Relaxed structures: CsRb4I5

In CsRb4I5, a fraction x of the I atoms was replaced by Cl. Every composition used one cell of 10 atoms with 5 of these sites, and the atoms and the lattice relaxed.

CsRb4I5 (Immm), relaxed in r2SCAN+D3(BJ)-ATM (our DFT code):
{"group": "Immm", "cell": {"a": 5.236, "b": 7.434, "c": 26.261}, "sites": [["Cs", "2a", 0, 0, 0], ["I", "2d", 0, 0.5, 0], ["I", "4j", 0, 0.5, 0.1988], ["I", "4j", 0, 0.5, 0.394], ["Rb", "4i", 0, 0, 0.203], ["Rb", "4i", 0, 0, 0.3993]]}

CsRb4I5 (Immm), relaxed in HSE12s (our DFT code):
{"group": "Immm", "cell": {"a": 5.298, "b": 7.519, "c": 26.544}, "sites": [["Cs", "2a", 0, 0, 0], ["I", "2d", 0, 0.5, 0], ["I", "4j", 0, 0.5, 0.1991], ["I", "4j", 0, 0.5, 0.3946], ["Rb", "4i", 0, 0, 0.2025], ["Rb", "4i", 0, 0, 0.399]]}

CsRb4I5 (Immm), relaxed in LDA (CP2K):
{"group": "Immm", "cell": {"a": 5.097, "b": 7.218, "c": 25.446}, "sites": [["Cs", "2a", 0, 0, 0], ["I", "2d", 0, 0.5, 0], ["I", "4j", 0, 0.5, 0.1984], ["I", "4j", 0, 0.5, 0.394], ["Rb", "4i", 0, 0, 0.2032], ["Rb", "4i", 0, 0, 0.3996]]}

CsRb4I4Cl (Immm), relaxed in PBEsol (our DFT code):
{"group": "Immm", "cell": {"a": 5.081, "b": 7.2, "c": 25.624}, "sites": [["Cl", "2d", 0, 0.5, 0], ["Cs", "2a", 0, 0, 0], ["I", "4j", 0, 0.5, 0.1925], ["I", "4j", 0, 0.5, 0.3943], ["Rb", "4i", 0, 0, 0.206], ["Rb", "4i", 0, 0, 0.4112]]}

CsRb4I4Cl (Immm), relaxed in r2SCAN (our DFT code):
{"group": "Immm", "cell": {"a": 5.166, "b": 7.308, "c": 25.974}, "sites": [["Cl", "2d", 0, 0.5, 0], ["Cs", "2a", 0, 0, 0], ["I", "4j", 0, 0.5, 0.1926], ["I", "4j", 0, 0.5, 0.3941], ["Rb", "4i", 0, 0, 0.2061], ["Rb", "4i", 0, 0, 0.4112]]}

CsRb4I4Cl (Immm), relaxed in r2SCAN+D3(BJ)-ATM (our DFT code):
{"group": "Immm", "cell": {"a": 5.124, "b": 7.246, "c": 25.763}, "sites": [["Cl", "2d", 0, 0.5, 0], ["Cs", "2a", 0, 0, 0], ["I", "4j", 0, 0.5, 0.192], ["I", "4j", 0, 0.5, 0.3936], ["Rb", "4i", 0, 0, 0.2066], ["Rb", "4i", 0, 0, 0.4116]]}

CsRb4I2Cl3 (Immm), relaxed in PBEsol (our DFT code):
{"group": "Immm", "cell": {"a": 4.863, "b": 6.974, "c": 24.572}, "sites": [["Cl", "2d", 0, 0.5, 0], ["Cl", "4j", 0, 0.5, 0.1952], ["Cs", "2a", 0, 0, 0], ["I", "4j", 0, 0.5, 0.3869], ["Rb", "4i", 0, 0, 0.2183], ["Rb", "4i", 0, 0, 0.4014]]}

CsRb4I2Cl3 (Immm), relaxed in r2SCAN (our DFT code):
{"group": "Immm", "cell": {"a": 4.939, "b": 7.065, "c": 24.854}, "sites": [["Cl", "2d", 0, 0.5, 0], ["Cl", "4j", 0, 0.5, 0.1948], ["Cs", "2a", 0, 0, 0], ["I", "4j", 0, 0.5, 0.3861], ["Rb", "4i", 0, 0, 0.219], ["Rb", "4i", 0, 0, 0.4015]]}

CsRb4I2Cl3 (Immm), relaxed in r2SCAN+D3(BJ)-ATM (our DFT code):
{"group": "Immm", "cell": {"a": 4.904, "b": 7.008, "c": 24.651}, "sites": [["Cl", "2d", 0, 0.5, 0], ["Cl", "4j", 0, 0.5, 0.1939], ["Cs", "2a", 0, 0, 0], ["I", "4j", 0, 0.5, 0.3856], ["Rb", "4i", 0, 0, 0.2196], ["Rb", "4i", 0, 0, 0.4019]]}

CsRb4I2Cl3 (Immm), relaxed in HSE12s (our DFT code):
{"group": "Immm", "cell": {"a": 4.945, "b": 7.096, "c": 24.987}, "sites": [["Cl", "2d", 0, 0.5, 0], ["Cl", "4j", 0, 0.5, 0.1962], ["Cs", "2a", 0, 0, 0], ["I", "4j", 0, 0.5, 0.3873], ["Rb", "4i", 0, 0, 0.2178], ["Rb", "4i", 0, 0, 0.4009]]}

CsRb4I2Cl3 (Immm), relaxed in LDA (CP2K):
{"group": "Immm", "cell": {"a": 4.777, "b": 6.803, "c": 23.957}, "sites": [["Cl", "2d", 0, 0.5, 0], ["Cl", "4j", 0, 0.5, 0.1932], ["Cs", "2a", 0, 0, 0], ["I", "4j", 0, 0.5, 0.3852], ["Rb", "4i", 0, 0, 0.2199], ["Rb", "4i", 0, 0, 0.4024]]}

CsRb4ICl4 (Imm2), relaxed in PBEsol (our DFT code):
{"group": "Imm2", "cell": {"a": 4.761, "b": 6.836, "c": 23.959}, "sites": [["Cl", "2b", 0, 0.5, 0.4001], ["Cl", "2b", 0, 0.5, 0.604], ["Cl", "2b", 0, 0.5, 0.803], ["Cl", "2b", 0, 0.5, 0.9942], ["Cs", "2a", 0, 0, 0.0027], ["I", "2b", 0, 0.5, 0.1985], ["Rb", "2a", 0, 0, 0.2027], ["Rb", "2a", 0, 0, 0.3967], ["Rb", "2a", 0, 0, 0.5884], ["Rb", "2a", 0, 0, 0.8097]]}

CsRb4ICl4 (Imm2), relaxed in r2SCAN (our DFT code):
{"group": "Imm2", "cell": {"a": 4.828, "b": 6.92, "c": 24.235}, "sites": [["Cl", "2b", 0, 0.5, 0.3998], ["Cl", "2b", 0, 0.5, 0.6048], ["Cl", "2b", 0, 0.5, 0.8031], ["Cl", "2b", 0, 0.5, 0.9938], ["Cs", "2a", 0, 0, 0.003], ["I", "2b", 0, 0.5, 0.1983], ["Rb", "2a", 0, 0, 0.203], ["Rb", "2a", 0, 0, 0.3966], ["Rb", "2a", 0, 0, 0.5882], ["Rb", "2a", 0, 0, 0.8096]]}

CsRb4ICl4 (Imm2), relaxed in r2SCAN+D3(BJ)-ATM (our DFT code):
{"group": "Imm2", "cell": {"a": 4.796, "b": 6.869, "c": 24.065}, "sites": [["Cl", "2b", 0, 0.5, 0.3999], ["Cl", "2b", 0, 0.5, 0.6053], ["Cl", "2b", 0, 0.5, 0.8029], ["Cl", "2b", 0, 0.5, 0.9934], ["Cs", "2a", 0, 0, 0.0033], ["I", "2b", 0, 0.5, 0.1981], ["Rb", "2a", 0, 0, 0.2033], ["Rb", "2a", 0, 0, 0.3964], ["Rb", "2a", 0, 0, 0.5879], ["Rb", "2a", 0, 0, 0.8095]]}

CsRb4Cl5 (Immm), relaxed in PBEsol (our DFT code):
{"group": "Immm", "cell": {"a": 4.67, "b": 6.632, "c": 23.413}, "sites": [["Cl", "2d", 0, 0.5, 0], ["Cl", "4j", 0, 0.5, 0.1989], ["Cl", "4j", 0, 0.5, 0.3939], ["Cs", "2a", 0, 0, 0], ["Rb", "4i", 0, 0, 0.2027], ["Rb", "4i", 0, 0, 0.3988]]}

CsRb4Cl5 (Immm), relaxed in r2SCAN+D3(BJ)-ATM (our DFT code):
{"group": "Immm", "cell": {"a": 4.691, "b": 6.668, "c": 23.558}, "sites": [["Cl", "2d", 0, 0.5, 0], ["Cl", "4j", 0, 0.5, 0.1985], ["Cl", "4j", 0, 0.5, 0.393], ["Cs", "2a", 0, 0, 0], ["Rb", "4i", 0, 0, 0.2033], ["Rb", "4i", 0, 0, 0.3989]]}

CsRb4Cl5 (Immm), relaxed in HSE12s (our DFT code):
{"group": "Immm", "cell": {"a": 4.737, "b": 6.728, "c": 23.749}, "sites": [["Cl", "2d", 0, 0.5, 0], ["Cl", "4j", 0, 0.5, 0.199], ["Cl", "4j", 0, 0.5, 0.3937], ["Cs", "2a", 0, 0, 0], ["Rb", "4i", 0, 0, 0.2027], ["Rb", "4i", 0, 0, 0.3986]]}
